Relaxed structures: CaMg2Sb2

In CaMg2Sb2, a fraction x of the Ca atoms was replaced by Sr. Every composition used one cell of 15 atoms with 3 of these sites, and the atoms and the lattice relaxed.

CaMg2Sb2 (P-3m1), relaxed in r2SCAN (VASP):
{"group": "P-3m1", "cell": {"a": 4.662, "c": 7.579}, "sites": [["Ca", "1a", 0, 0, 0], ["Mg", "2d", "1/3", "2/3", 0.6308], ["Sb", "2d", "1/3", "2/3", 0.2465]]}

CaMg2Sb2 (P-3m1), relaxed in vdW-DF2 (VASP):
{"group": "P-3m1", "cell": {"a": 4.749, "c": 7.764}, "sites": [["Ca", "1a", 0, 0, 0], ["Mg", "2d", "1/3", "2/3", 0.37], ["Sb", "2d", "1/3", "2/3", 0.7534]]}

CaMg2Sb2 (P-3m1), relaxed in BLYP (SIESTA):
{"group": "P-3m1", "cell": {"a": 4.74, "c": 7.722}, "sites": [["Ca", "1a", 0, 0, 0], ["Mg", "2d", "1/3", "2/3", 0.3695], ["Sb", "2d", "1/3", "2/3", 0.754]]}

SrCa2Mg6Sb6 (P-31m), relaxed in PBEsol (VASP):
{"group": "P-31m", "cell": {"a": 8.075, "c": 7.569}, "sites": [["Ca", "2c", "1/3", "2/3", 0], ["Mg", "6k", 0, 0.3323, 0.6303], ["Sb", "6k", 0, 0.3373, 0.2459], ["Sr", "1a", 0, 0, 0]]}

SrCa2Mg6Sb6 (P-31m), relaxed in vdW-DF2 (VASP):
{"group": "P-31m", "cell": {"a": 8.269, "c": 7.863}, "sites": [["Ca", "2c", "1/3", "2/3", 0], ["Mg", "6k", 0, 0.3328, 0.6291], ["Sb", "6k", 0, 0.3372, 0.2508], ["Sr", "1a", 0, 0, 0]]}

SrCa2Mg6Sb6 (P-31m), relaxed in BLYP (SIESTA):
{"group": "P-31m", "cell": {"a": 8.249, "c": 7.824}, "sites": [["Ca", "2c", "1/3", "2/3", 0], ["Mg", "6k", 0, 0.3328, 0.6294], ["Sb", "6k", 0, 0.3369, 0.2501], ["Sr", "1a", 0, 0, 0]]}

Sr2CaMg6Sb6 (P-31m), relaxed in PBEsol (VASP):
{"group": "P-31m", "cell": {"a": 8.109, "c": 7.668}, "sites": [["Ca", "1a", 0, 0, 0], ["Mg", "6k", 0, 0.3342, 0.6292], ["Sb", "6k", 0, 0.3296, 0.2501], ["Sr", "2c", "1/3", "2/3", 0]]}

Sr2CaMg6Sb6 (P-31m), relaxed in vdW-DF2 (VASP):
{"group": "P-31m", "cell": {"a": 8.31, "c": 7.959}, "sites": [["Ca", "1a", 0, 0, 0], ["Mg", "6k", 0, 0.3337, 0.6282], ["Sb", "6k", 0, 0.3297, 0.2548], ["Sr", "2c", "1/3", "2/3", 0]]}

SrMg2Sb2 (P-3m1), relaxed in r2SCAN (VASP):
{"group": "P-3m1", "cell": {"a": 4.723, "c": 7.871}, "sites": [["Mg", "2d", "1/3", "2/3", 0.3728], ["Sb", "2d", "1/3", "2/3", 0.7417], ["Sr", "1a", 0, 0, 0]]}

SrMg2Sb2 (P-3m1), relaxed in vdW-DF2 (VASP):
{"group": "P-3m1", "cell": {"a": 4.82, "c": 8.051}, "sites": [["Mg", "2d", "1/3", "2/3", 0.3725], ["Sb", "2d", "1/3", "2/3", 0.7415], ["Sr", "1a", 0, 0, 0]]}

SrMg2Sb2 (P-3m1), relaxed in BLYP (SIESTA):
{"group": "P-3m1", "cell": {"a": 4.803, "c": 8.021}, "sites": [["Mg", "2d", "1/3", "2/3", 0.373], ["Sb", "2d", "1/3", "2/3", 0.7423], ["Sr", "1a", 0, 0, 0]]}
